Relaxed structures: BeTe

In BeTe, one Te atom in 27 was replaced by Si or Ge. All runs used one cell of 54 atoms, in which the atoms and the lattice relaxed.

Si substituting for Te in BeTe (F-43m), 1 in 27, spin-polarized, relaxed in r2SCAN (our DFT code):
{"group": "F-43m", "cell": {"a": 16.927}, "sites": [["Be", "4a", 0, 0, 0], ["Be", "16e", 0.1668, 0.1668, 0.3332], ["Be", "16e", 0.1703, 0.1703, 0.6703], ["Be", "24f", 0, 0, 0.3333], ["Be", "48h", 0.0002, 0.1666, 0.8334], ["Si", "4d", 0.25, 0.25, 0.75], ["Te", "16e", 0.0833, 0.0833, 0.0833], ["Te", "16e", 0.0834, 0.0834, 0.4166], ["Te", "24g", 0.0832, 0.25, 0.25], ["Te", "48h", 0.0843, 0.0843, 0.7502]]}

Si substituting for Te in BeTe (F-43m), 1 in 27, spin-polarized, relaxed in PBEsol (our DFT code) (doubtful):
{"group": "F-43m", "cell": {"a": 16.762}, "sites": [["Be", "4a", 0, 0, 0], ["Be", "16e", 0.1668, 0.1668, 0.3332], ["Be", "16e", 0.171, 0.171, 0.671], ["Be", "24f", 0, 0, 0.333], ["Be", "48h", 0.0002, 0.1666, 0.8334], ["Si", "4d", 0.25, 0.25, 0.75], ["Te", "16e", 0.0833, 0.0833, 0.0833], ["Te", "16e", 0.0834, 0.0834, 0.4166], ["Te", "24g", 0.0832, 0.25, 0.25], ["Te", "48h", 0.0844, 0.0844, 0.7501]]}

Ge substituting for Te in BeTe (F-43m), 1 in 27, spin-polarized, relaxed in r2SCAN (our DFT code):
{"group": "F-43m", "cell": {"a": 16.935}, "sites": [["Be", "4a", 0, 0, 0], ["Be", "16e", 0.1668, 0.1668, 0.3332], ["Be", "16e", 0.1694, 0.1694, 0.6694], ["Be", "24f", 0, 0, 0.3333], ["Be", "48h", 0.0001, 0.1666, 0.8334], ["Ge", "4d", 0.25, 0.25, 0.75], ["Te", "16e", 0.0833, 0.0833, 0.0833], ["Te", "16e", 0.0834, 0.0834, 0.4166], ["Te", "24g", 0.0832, 0.25, 0.25], ["Te", "48h", 0.0842, 0.0842, 0.7502]]}

Ge substituting for Te in BeTe (F-43m), 1 in 27, spin-polarized, relaxed in PBEsol (our DFT code) (doubtful):
{"group": "F-43m", "cell": {"a": 16.77}, "sites": [["Be", "4a", 0, 0, 0], ["Be", "16e", 0.1668, 0.1668, 0.3332], ["Be", "16e", 0.1701, 0.1701, 0.6701], ["Be", "24f", 0, 0, 0.3331], ["Be", "48h", 0.0002, 0.1666, 0.8334], ["Ge", "4d", 0.25, 0.25, 0.75], ["Te", "16e", 0.0833, 0.0833, 0.0833], ["Te", "16e", 0.0834, 0.0834, 0.4166], ["Te", "24g", 0.0832, 0.25, 0.25], ["Te", "48h", 0.0842, 0.0842, 0.7501]]}

Ge substituting for Te in BeTe (F-43m), 1 in 27, spin-polarized, relaxed in HSE06 (VASP):
{"group": "F-43m", "cell": {"a": 16.854}, "sites": [["Be", "4a", 0, 0, 0], ["Be", "16e", 0.1668, 0.1668, 0.3332], ["Be", "16e", 0.1682, 0.1682, 0.6682], ["Be", "24f", 0, 0, 0.3333], ["Be", "48h", 0, 0.1666, 0.8334], ["Ge", "4d", 0.25, 0.25, 0.75], ["Te", "16e", 0.0833, 0.0833, 0.0833], ["Te", "16e", 0.0834, 0.0834, 0.4166], ["Te", "24g", 0.0833, 0.25, 0.25], ["Te", "48h", 0.084, 0.084, 0.7503]]}
